Relaxed structures: CoAl2

In CoAl2, every Co atom was replaced by Cu or Mo. Each began in the structure of CoAl2, and the atoms and the lattice relaxed within its symmetry.

CoAl2 (I4/mmm), relaxed in r2SCAN (our DFT code):
{"group": "I4/mmm", "cell": {"a": 3.007, "c": 8.318}, "sites": [["Al", "4e", 0, 0, 0.3467], ["Co", "2a", 0, 0, 0]]}

CoAl2 (I4/mmm), relaxed in LDA (VASP):
{"group": "I4/mmm", "cell": {"a": 2.985, "c": 8.258}, "sites": [["Al", "4e", 0, 0, 0.3472], ["Co", "2a", 0, 0, 0]]}

CoAl2 (I4/mmm), relaxed in MS-B86bl (VASP):
{"group": "I4/mmm", "cell": {"a": 3.023, "c": 8.388}, "sites": [["Al", "4e", 0, 0, 0.3474], ["Co", "2a", 0, 0, 0]]}

CoAl2 (I4/mmm), relaxed in HSE06 (our DFT code):
{"group": "I4/mmm", "cell": {"a": 2.992, "c": 8.328}, "sites": [["Al", "4e", 0, 0, 0.3477], ["Co", "2a", 0, 0, 0]]}

CoAl2 (I4/mmm), relaxed in HISS (our DFT code):
{"group": "I4/mmm", "cell": {"a": 2.969, "c": 8.309}, "sites": [["Al", "4e", 0, 0, 0.3481], ["Co", "2a", 0, 0, 0]]}

CuAl2 (I4/mmm), unstable to distortion according to a learned potential, relaxed in r2SCAN (our DFT code):
{"group": "I4/mmm", "cell": {"a": 2.747, "c": 11.299}, "sites": [["Al", "4e", 0, 0, 0.3456], ["Cu", "2a", 0, 0, 0]]}

CuAl2 (I4/mmm), unstable to distortion according to a learned potential, relaxed in MS-B86bl (VASP):
{"group": "I4/mmm", "cell": {"a": 2.771, "c": 11.301}, "sites": [["Al", "4e", 0, 0, 0.3472], ["Cu", "2a", 0, 0, 0]]}

CuAl2 (I4/mmm), unstable to distortion according to a learned potential, relaxed in HSE06 (our DFT code):
{"group": "I4/mmm", "cell": {"a": 2.793, "c": 11.217}, "sites": [["Al", "4e", 0, 0, 0.3441], ["Cu", "2a", 0, 0, 0]]}

CuAl2 (I4/mmm), unstable to distortion according to a learned potential, relaxed in HISS (our DFT code):
{"group": "I4/mmm", "cell": {"a": 2.785, "c": 11.189}, "sites": [["Al", "4e", 0, 0, 0.3437], ["Cu", "2a", 0, 0, 0]]}

CuAl2 (I4/mmm), unstable to distortion according to a learned potential, relaxed in LDA (CP2K):
{"group": "I4/mmm", "cell": {"a": 2.72, "c": 11.214}, "sites": [["Al", "4e", 0, 0, 0.3465], ["Cu", "2a", 0, 0, 0]]}

MoAl2 (I4/mmm), unstable to distortion according to a learned potential, relaxed in r2SCAN (our DFT code):
{"group": "I4/mmm", "cell": {"a": 3.22, "c": 8.783}, "sites": [["Al", "4e", 0, 0, 0.34], ["Mo", "2a", 0, 0, 0]]}

MoAl2 (I4/mmm), unstable to distortion according to a learned potential, relaxed in LDA (VASP):
{"group": "I4/mmm", "cell": {"a": 3.199, "c": 8.682}, "sites": [["Al", "4e", 0, 0, 0.3401], ["Mo", "2a", 0, 0, 0]]}

MoAl2 (I4/mmm), unstable to distortion according to a learned potential, relaxed in MS-B86bl (VASP):
{"group": "I4/mmm", "cell": {"a": 3.233, "c": 8.82}, "sites": [["Al", "4e", 0, 0, 0.3406], ["Mo", "2a", 0, 0, 0]]}

MoAl2 (I4/mmm), unstable to distortion according to a learned potential, relaxed in HSE06 (our DFT code):
{"group": "I4/mmm", "cell": {"a": 3.22, "c": 8.785}, "sites": [["Al", "4e", 0, 0, 0.3433], ["Mo", "2a", 0, 0, 0]]}

MoAl2 (I4/mmm), unstable to distortion according to a learned potential, relaxed in HISS (our DFT code):
{"group": "I4/mmm", "cell": {"a": 3.203, "c": 8.81}, "sites": [["Al", "4e", 0, 0, 0.3437], ["Mo", "2a", 0, 0, 0]]}

MoAl2 (I4/mmm), held on the lattice of CoAl2, relaxed in r2SCAN (our DFT code):
{"group": "I4/mmm", "cell": {"a": 3.006, "c": 8.319}, "sites": [["Al", "4e", 0, 0, 0.3348], ["Mo", "2a", 0, 0, 0]]}

MoAl2 (I4/mmm), held on the lattice of CoAl2, relaxed in PBEsol (our DFT code):
{"group": "I4/mmm", "cell": {"a": 3.013, "c": 8.298}, "sites": [["Al", "4e", 0, 0, 0.3352], ["Mo", "2a", 0, 0, 0]]}

MoAl2 (I4/mmm), held on the lattice of CoAl2, relaxed in MS-B86bl (VASP):
{"group": "I4/mmm", "cell": {"a": 3.023, "c": 8.388}, "sites": [["Al", "4e", 0, 0, 0.3355], ["Mo", "2a", 0, 0, 0]]}

MoAl2 (I4/mmm), held on the lattice of CoAl2, relaxed in HSE06 (our DFT code):
{"group": "I4/mmm", "cell": {"a": 2.992, "c": 8.329}, "sites": [["Al", "4e", 0, 0, 0.3357], ["Mo", "2a", 0, 0, 0]]}

MoAl2 (I4/mmm), held on the lattice of CoAl2, relaxed in HISS (our DFT code):
{"group": "I4/mmm", "cell": {"a": 2.969, "c": 8.312}, "sites": [["Al", "4e", 0, 0, 0.3359], ["Mo", "2a", 0, 0, 0]]}

MoAl2 (I4/mmm), held on the lattice of CoAl2, relaxed in LDA (CP2K):
{"group": "I4/mmm", "cell": {"a": 2.983, "c": 8.149}, "sites": [["Al", "4e", 0, 0, 0.3343], ["Mo", "2a", 0, 0, 0]]}
